Relaxed structures: MgDy

Films of MgDy with (110) faces were cut to different thicknesses. Each has the bulk's composition, and bare surfaces. The in-plane lattice was held at the bulk's, and all atoms relaxed.

The (110) surface of MgDy (Pm-3m), 5.3 Å film, spin-polarized, relaxed in PBEsol (VASP):
4
Lattice="3.7708 0 0 0 5.3328 0 0 0 15.6665" pbc="T T F"
Mg 0 2.666 6.199
Dy 1.885 0 6.849
Dy 1.885 2.666 8.818
Mg 0 0 9.467
